Hexagonal CeLi2Zn3 from first principles

This crystal was built from CePd2Zn3 (P6/mmm) by replacing Pd by Li.

VASP relaxed the cell in PBEsol, with PBE PAW potentials (Li_sv, Zn, Ce), a 520 eV cutoff, Gaussian smearing of 0.1 eV. That geometry also served for MS1 (VASP). A copy was also relaxed with the machine-learned potential MACE-MPA-0 and r2SCAN (GPAW).

Computing times, on virtual CPUs of a shared Intel Xeon server
Method | k-points | One run
PBEsol (VASP) | 8×8×8 | not given
r2SCAN (GPAW) | 8×8×8 | 4.5 min on 8 CPUs
MS1 (VASP) | 8×8×8 | not given
MACE-MPA-0 | n/a | under 1 s on 1 CPU
One run is the wall time to compute the 6-atom cell from scratch, at fixed geometry with those k-points, plus any analysis of its bands, orbitals and charges, which differs between methods.

MS1 is a meta-GGA “made simple”, with one fitted parameter. The density of states is a broadened average over interpolated bands, and can be 20% or more from the value at the Fermi level itself. The spins were started parallel, and another order may lie lower.

The crystal is hexagonal (P6/mmm). Its primitive cell in fractional coordinates:
a, b, c = 5.233, 5.233, 4.281 Å; α, β, γ = 90°, 90°, 120°
Zn 0.5 0 0.5
Zn 0.5 0.5 0.5
Zn 0 0.5 0.5
Li 0.3333 0.6667 0
Li 0.6667 0.3333 0
Ce 0 0 0

Property | PBEsol | MACE-MPA-0 | r2SCAN | MS1
Formation energy (eV/atom) | −0.101 | −0.151 | −0.144 | n/a
Spin moment per atom (μB) | 0.15 | n/a | 0.19 | 0.20
Volume per atom (Å³) | 16.92 | 18.01 | 17.41 | n/a
Bulk modulus (GPa) | n/a | 52 | n/a | n/a
Density of states at E_F (states/eV per atom) | 1.61 | n/a | 1.85 | 0.66

It has no band gap in PBEsol, and the states at the Fermi level are mainly Ce f. In GPAW, PBEsol gives a density of states at E_F of 2.04 states/eV per atom. OFR2 in the program VASP has no result, as it failed a test of convergence.

At 0 K, MACE-MPA-0 finds no imaginary vibration in a supercell of 48 atoms.